Relaxed structures: TaW4Mo

Films of TaW4Mo were cut with (10-10) or (11-20) faces. Each has the bulk's composition, and bare surfaces. The in-plane lattice was held at the bulk's, and all atoms relaxed.

TaW4Mo (P-3m1), relaxed in r2SCAN+D3(BJ)-ATM+SOC:
{"group": "P-3m1", "cell": {"a": 4.501, "c": 5.486}, "sites": [["Mo", "1b", 0, 0, 0.5], ["Ta", "1a", 0, 0, 0], ["W", "2d", "1/3", "2/3", 0.1684], ["W", "2d", "1/3", "2/3", 0.6669]]}

The (10-10) surface of TaW4Mo (P-3m1), 11.7 Å film, relaxed in r2SCAN:
18
Lattice="4.5083 0 0 0 5.4943 0 0 0 23.3557" pbc="T T F"
W 0 0.988 6.623
W 0 3.726 6.683
Ta 2.254 0.001 7.731
Mo 2.254 2.743 7.763
W 0 1.788 9.069
W 0 4.539 9.07
W 2.254 0.905 10.363
W 2.254 3.65 10.374
Ta 0 0 11.678
Mo 0 2.747 11.678
W 2.254 1.845 12.981
W 2.254 4.589 12.992
W 0 0.956 14.285
W 0 3.706 14.287
Mo 2.254 2.751 15.593
Ta 2.254 5.493 15.625
W 0 1.768 16.673
W 0 4.506 16.732

The (10-10) surface of TaW4Mo (P-3m1), 11.7 Å film, relaxed in PBEsol:
18
Lattice="4.4841 0 0 0 5.4688 0 0 0 23.3557" pbc="T T F"
W 0 0.981 6.649
W 0 3.701 6.707
Ta 2.242 0.001 7.749
Mo 2.242 2.73 7.781
W 0 1.784 9.085
W 0 4.52 9.087
W 2.242 0.901 10.371
W 2.242 3.629 10.381
Ta 0 0 11.678
Mo 0 2.734 11.678
W 2.242 1.839 12.974
W 2.242 4.568 12.985
W 0 0.949 14.269
W 0 3.685 14.27
Mo 2.242 2.739 15.574
Ta 2.242 5.468 15.606
W 0 1.767 16.648
W 0 4.487 16.706

The (10-10) surface of TaW4Mo (P-3m1), 11.7 Å film, relaxed in r2SCAN+D3(BJ)-ATM+SOC:
18
Lattice="4.5006 0 0 0 5.4861 0 0 0 23.3557" pbc="T T F"
W 0 0.989 6.626
W 0 3.722 6.685
Ta 2.25 -0.001 7.735
Mo 2.25 2.739 7.769
W 0 1.791 9.076
W 0 4.538 9.077
W 2.25 0.904 10.367
W 2.25 3.646 10.376
Ta 0 0 11.678
Mo 0 2.743 11.678
W 2.25 1.84 12.979
W 2.25 4.582 12.989
W 0 0.948 14.278
W 0 3.695 14.28
Ta 2.25 0.001 15.621
Mo 2.25 2.748 15.587
W 0 1.764 16.671
W 0 4.497 16.73

The (11-20) surface of TaW4Mo (P-3m1), 11.2 Å film, relaxed in r2SCAN:
30
Lattice="5.4943 0 0 0 7.8086 0 0 0 21.9683" pbc="T T F"
W 4.578 1.279 6.539
Ta 0 3.904 6.461
Mo 2.747 3.904 6.522
W 0.916 6.53 6.539
W 1.836 1.307 6.593
W 3.658 6.502 6.593
Ta 0 0 8.741
Mo 2.747 0 8.739
W 0.926 2.608 8.723
W 3.678 2.611 8.722
W 1.816 5.198 8.722
W 4.568 5.2 8.723
W 1.835 1.308 10.984
W 4.565 1.304 10.984
Ta 0 3.904 10.984
Mo 2.747 3.904 10.984
W 0.929 6.505 10.984
W 3.659 6.5 10.984
Ta 0 0 13.227
Mo 2.747 0 13.229
W 0.926 2.608 13.245
W 3.678 2.611 13.246
W 1.816 5.198 13.246
W 4.568 5.2 13.245
W 1.836 1.307 15.375
W 4.578 1.279 15.429
Mo 2.747 3.904 15.446
W 0.916 6.53 15.429
W 3.658 6.502 15.375
Ta 0 3.904 15.507

The (11-20) surface of TaW4Mo (P-3m1), 11.2 Å film, relaxed in PBEsol:
30
Lattice="5.4688 0 0 0 7.7667 0 0 0 21.9683" pbc="T T F"
Ta 0 3.883 6.483
W 1.829 1.302 6.611
W 4.557 1.271 6.565
Mo 2.734 3.883 6.557
W 0.912 6.496 6.565
W 3.64 6.465 6.611
W 0.921 2.594 8.736
W 3.659 2.596 8.734
W 1.81 5.171 8.734
W 4.548 5.173 8.736
Ta 0 0 8.753
Mo 2.734 0 8.75
W 1.829 1.301 10.984
W 4.544 1.296 10.984
Ta 0 3.883 10.984
Mo 2.734 3.883 10.984
W 0.925 6.471 10.984
W 3.64 6.465 10.984
Ta 0 0 13.215
Mo 2.734 0 13.218
W 0.921 2.594 13.232
W 3.659 2.596 13.234
W 1.81 5.171 13.234
W 4.548 5.173 13.232
W 1.829 1.302 15.358
W 4.557 1.271 15.403
Mo 2.734 3.883 15.412
W 0.912 6.496 15.403
W 3.64 6.465 15.358
Ta 0 3.883 15.485

The (11-20) surface of TaW4Mo (P-3m1), 11.2 Å film, relaxed in r2SCAN+D3(BJ)-ATM+SOC:
30
Lattice="5.4861 0 0 0 7.7953 0 0 0 21.9683" pbc="T T F"
W 4.576 1.275 6.543
Ta 0 3.898 6.468
Mo 2.743 3.898 6.529
W 0.91 6.52 6.543
W 1.836 1.303 6.598
W 3.65 6.492 6.598
Ta 0 0 8.746
Mo 2.743 0 8.743
W 0.922 2.605 8.728
W 3.672 2.606 8.727
W 1.815 5.189 8.727
W 4.564 5.191 8.728
W 1.832 1.306 10.984
W 4.559 1.301 10.984
Ta 0 3.898 10.984
Mo 2.743 3.898 10.984
W 0.927 6.494 10.984
W 3.654 6.489 10.984
Ta 0 0 13.223
Mo 2.743 0 13.226
W 0.922 2.605 13.24
W 3.672 2.606 13.242
W 1.815 5.189 13.242
W 4.564 5.191 13.24
W 1.836 1.303 15.37
W 4.576 1.275 15.425
Mo 2.743 3.898 15.439
W 0.91 6.52 15.425
W 3.65 6.492 15.37
Ta 0 3.898 15.501
